Relaxed structures: Ca2Pt4AgGa3

In Ca2Pt4AgGa3, one Ga atom in 12 (5-fold site) was replaced by Al or Zn. All runs used one cell of 40 atoms, in which the atoms and the lattice relaxed.

Ca2Pt4AgGa3 (P-4m2), relaxed in HSE06:
{"group": "P-4m2", "cell": {"a": 4.11, "c": 11.276}, "sites": [["Ag", "1c", 0.5, 0.5, 0.5], ["Ca", "2g", 0, 0.5, 0.2537], ["Ga", "1d", 0, 0, 0.5], ["Ga", "2g", 0, 0.5, 0.8711], ["Pt", "1a", 0, 0, 0], ["Pt", "1b", 0.5, 0.5, 0], ["Pt", "2g", 0, 0.5, 0.6546]]}

Al substituting for Ga (5-fold site) in Ca2Pt4AgGa3 (P-4m2), 1 in 12, relaxed in r2SCAN:
40
Lattice="8.2184 0 0 0 -8.2369 0 -4.1092 4.1184 -11.1628" pbc="T T T"
Ga -2.061 -4.115 -9.718
Ga 2.061 -4.115 -9.718
Ga -2.061 -0.004 -9.718
Ga 2.061 -0.004 -9.718
Ca 4.109 -2.059 -8.352
Ca 0 2.059 -8.363
Ca 0 -2.059 -8.324
Ca 4.109 2.059 -8.325
Pt -2.053 -4.109 -7.287
Pt 2.053 -4.109 -7.287
Pt -2.053 -0.009 -7.287
Pt 2.053 -0.009 -7.287
Ga 0 -4.113 -5.585
Ga 4.109 -4.122 -5.573
Ag 2.113 -2.059 -5.564
Ag 6.105 -2.059 -5.564
Ga 0 -0.005 -5.585
Ga 4.109 0.003 -5.573
Ag -2.046 2.059 -5.596
Ag 2.046 2.059 -5.596
Pt 0 -6.178 -3.879
Pt 4.109 -6.178 -3.892
Pt 0 -2.059 -3.913
Pt 4.109 -2.059 -3.774
Ca 2.05 -4.125 -2.829
Ca 6.169 -4.125 -2.829
Ca 2.05 0.006 -2.829
Ca 6.169 0.006 -2.829
Ga 4.109 -6.178 -1.462
Ga 0 -2.059 -1.476
Ga 0 -6.178 -1.448
Al 4.109 -2.059 -1.368
Pt 4.109 -8.231 -0.004
Pt 2.058 -6.178 -0.005
Pt 6.16 -6.178 -0.005
Pt 0 -4.112 -0.013
Pt 4.109 -4.125 -0.004
Pt 2.046 -2.059 -0.004
Pt 6.172 -2.059 -0.004
Pt 0 -0.007 -0.013

Al substituting for Ga (5-fold site) in Ca2Pt4AgGa3 (P-4m2), 1 in 12, relaxed in PBEsol:
40
Lattice="8.1373 0 0 0 -8.1517 0 -4.0686 4.0759 -11.1896" pbc="T T T"
Ga -2.04 -4.073 -9.728
Ga 2.04 -4.073 -9.728
Ga -2.04 -0.003 -9.728
Ga 2.04 -0.003 -9.728
Ca 4.069 -2.038 -8.365
Ca 0 2.038 -8.374
Ca 0 -2.038 -8.343
Ca 4.069 2.038 -8.34
Pt -2.033 -4.066 -7.303
Pt 2.033 -4.066 -7.303
Pt -2.033 -0.009 -7.303
Pt 2.033 -0.009 -7.303
Ga 0 -4.071 -5.599
Ga 4.069 -4.075 -5.585
Ag 2.083 -2.038 -5.578
Ag 6.055 -2.038 -5.578
Ga 0 -0.005 -5.599
Ga 4.069 -0.001 -5.585
Ag -2.029 2.038 -5.608
Ag 2.029 2.038 -5.608
Pt 0 -6.114 -3.893
Pt 4.069 -6.114 -3.9
Pt 0 -2.038 -3.917
Pt 4.069 -2.038 -3.799
Ca 2.029 -4.083 -2.842
Ca 6.108 -4.083 -2.842
Ca 2.029 0.007 -2.842
Ca 6.108 0.007 -2.842
Ga 0 -6.114 -1.468
Ga 4.069 -6.114 -1.477
Ga 0 -2.038 -1.488
Al 4.069 -2.038 -1.394
Pt 4.069 -8.146 -0.003
Pt 2.036 -6.114 -0.005
Pt 6.101 -6.114 -0.005
Pt 0 -4.071 -0.012
Pt 4.069 -4.082 -0.003
Pt 2.027 -2.038 -0.003
Pt 6.111 -2.038 -0.003
Pt 0 -0.005 -0.012

Al substituting for Ga (5-fold site) in Ca2Pt4AgGa3 (P-4m2), 1 in 12, relaxed in HSE06:
40
Lattice="8.2152 0 0 0 -8.236 0 -4.1076 4.118 -11.253" pbc="T T T"
Ga -2.059 -4.115 -9.805
Ga 2.059 -4.115 -9.805
Ga -2.059 -0.003 -9.805
Ga 2.059 -0.003 -9.805
Ca 0 -2.059 -8.384
Ca 4.108 -2.059 -8.406
Ca 0 2.059 -8.415
Ca 4.108 2.059 -8.382
Pt -2.051 -4.108 -7.365
Pt 2.051 -4.108 -7.365
Pt -2.051 -0.01 -7.365
Pt 2.051 -0.01 -7.365
Ga 0 -4.108 -5.629
Ga 4.108 -4.127 -5.618
Ag 2.114 -2.059 -5.609
Ag 6.102 -2.059 -5.609
Ga 0 -0.01 -5.629
Ga 4.108 0.009 -5.618
Ag -2.044 2.059 -5.641
Ag 2.044 2.059 -5.641
Pt 0 -6.177 -3.891
Pt 4.108 -6.177 -3.905
Pt 0 -2.059 -3.925
Pt 4.108 -2.059 -3.784
Ca 2.051 -4.123 -2.861
Ca 6.164 -4.123 -2.861
Ca 2.051 0.005 -2.861
Ca 6.164 0.005 -2.861
Ga 0 -6.177 -1.452
Ga 4.108 -6.177 -1.466
Ga 0 -2.059 -1.479
Al 4.108 -2.059 -1.375
Pt 2.058 -6.177 -0.005
Pt 6.157 -6.177 -0.005
Pt 0 -4.111 -0.014
Pt 4.108 -4.121 -0.007
Pt 2.048 -2.059 -0.007
Pt 6.167 -2.059 -0.007
Pt 0 -0.007 -0.014
Pt 4.108 0.003 -0.007

Zn substituting for Ga (5-fold site) in Ca2Pt4AgGa3 (P-4m2), 1 in 12, relaxed in r2SCAN:
40
Lattice="8.2291 0 0 0 -8.2292 0 -4.1146 4.1146 -11.159" pbc="T T T"
Pt 0 0.013 -11.143
Pt -2.043 2.057 -11.139
Pt 2.043 2.057 -11.139
Pt 0 4.102 -11.143
Ga -2.06 -4.109 -9.716
Ga 2.06 -4.109 -9.716
Ga -2.06 -0.006 -9.716
Ga 2.06 -0.006 -9.716
Ca 0 -2.057 -8.365
Ca 0 2.057 -8.353
Ca 4.115 2.057 -8.368
Ca 4.115 -2.057 -8.32
Pt -2.057 -4.124 -7.289
Pt 2.057 -4.124 -7.289
Pt -2.057 0.009 -7.289
Pt 2.057 0.009 -7.289
Ag 2.074 -6.172 -5.571
Ag 6.155 -6.172 -5.571
Ga 0 -4.119 -5.571
Ga 4.115 -4.124 -5.585
Ag -2 -2.057 -5.6
Ag 2 -2.057 -5.6
Ga 0 0.004 -5.571
Ga 4.115 0.01 -5.585
Pt 4.115 -2.057 -3.969
Pt 0 -6.172 -3.885
Pt 4.115 -6.172 -3.845
Pt 0 -2.057 -3.829
Ca 2.07 -4.1 -2.805
Ca 6.16 -4.1 -2.805
Ca 2.07 -0.015 -2.805
Ca 6.16 -0.015 -2.805
Ga 0 -6.172 -1.459
Zn 4.115 -2.057 -1.51
Ga 4.115 -6.172 -1.416
Ga 0 -2.057 -1.404
Pt 0 -8.219 0.001
Pt 2.05 -6.172 -0.002
Pt 6.18 -6.172 -0.002
Pt 0 -4.125 0.001

Zn substituting for Ga (5-fold site) in Ca2Pt4AgGa3 (P-4m2), 1 in 12, relaxed in PBEsol:
40
Lattice="8.1396 0 0 0 -8.1418 0 -4.0698 4.0709 -11.1949" pbc="T T T"
Pt 4.07 -4.063 -11.192
Pt 0 0.015 -11.183
Pt 4.07 -0.008 -11.192
Pt -2.019 2.035 -11.178
Pt 2.019 2.035 -11.178
Pt 0 4.056 -11.183
Ga -2.036 -4.066 -9.732
Ga 2.036 -4.066 -9.732
Ga -2.036 -0.005 -9.732
Ga 2.036 -0.005 -9.732
Ca 0 -2.035 -8.383
Ca 0 2.035 -8.375
Ca 4.07 2.035 -8.39
Ca 4.07 -2.035 -8.342
Pt -2.034 -4.082 -7.31
Pt 2.034 -4.082 -7.31
Pt -2.034 0.011 -7.31
Pt 2.034 0.011 -7.31
Ag 2.047 -6.106 -5.587
Ag 6.092 -6.106 -5.587
Ga 0 -4.075 -5.587
Ga 4.07 -4.083 -5.605
Ag -1.98 -2.035 -5.62
Ag 1.98 -2.035 -5.62
Ga 0 0.004 -5.587
Ga 4.07 0.012 -5.605
Pt 4.07 -2.035 -3.982
Pt 0 -6.106 -3.893
Pt 4.07 -6.106 -3.862
Pt 0 -2.035 -3.848
Ca 2.048 -4.055 -2.818
Ca 6.091 -4.055 -2.818
Ca 2.048 -0.016 -2.818
Ca 6.091 -0.016 -2.818
Ga 0 -6.106 -1.473
Zn 4.07 -2.035 -1.532
Ga 4.07 -6.106 -1.438
Ga 0 -2.035 -1.427
Pt 2.029 -6.106 -0.001
Pt 6.11 -6.106 -0.001

Zn substituting for Ga (5-fold site) in Ca2Pt4AgGa3 (P-4m2), 1 in 12, relaxed in HSE06:
40
Lattice="8.2292 0 0 0 -8.2336 0 -4.1146 4.1168 -11.2501" pbc="T T T"
Pt -4.115 -4.105 -11.248
Pt -4.115 -0.012 -11.248
Pt 0 0.011 -11.23
Pt -2.045 2.058 -11.224
Pt 2.045 2.058 -11.224
Pt 0 4.106 -11.23
Ga -2.06 -4.11 -9.801
Ga 2.06 -4.11 -9.801
Ga -2.06 -0.007 -9.801
Ga 2.06 -0.007 -9.801
Ca 0 -2.058 -8.421
Ca 4.115 -2.058 -8.37
Ca 0 2.058 -8.411
Ca 4.115 2.058 -8.425
Pt -2.057 -4.129 -7.365
Pt 2.057 -4.129 -7.365
Pt -2.057 0.012 -7.365
Pt 2.057 0.012 -7.365
Ag -1.987 -2.058 -5.65
Ag 1.987 -2.058 -5.65
Ag 2.076 -6.175 -5.615
Ag 6.153 -6.175 -5.615
Ga 0 -4.126 -5.615
Ga 4.115 -4.128 -5.63
Ga 0 0.009 -5.615
Ga 4.115 0.011 -5.63
Pt 4.115 -2.058 -4.007
Pt 0 -6.175 -3.9
Pt 4.115 -6.175 -3.856
Pt 0 -2.058 -3.838
Ca 2.068 -4.103 -2.843
Ca 6.161 -4.103 -2.843
Ca 2.068 -0.014 -2.843
Ca 6.161 -0.014 -2.843
Ga 0 -6.175 -1.464
Zn 4.115 -2.058 -1.524
Ga 4.115 -6.175 -1.418
Ga 0 -2.058 -1.404
Pt 2.049 -6.175 -0.001
Pt 6.18 -6.175 -0.001
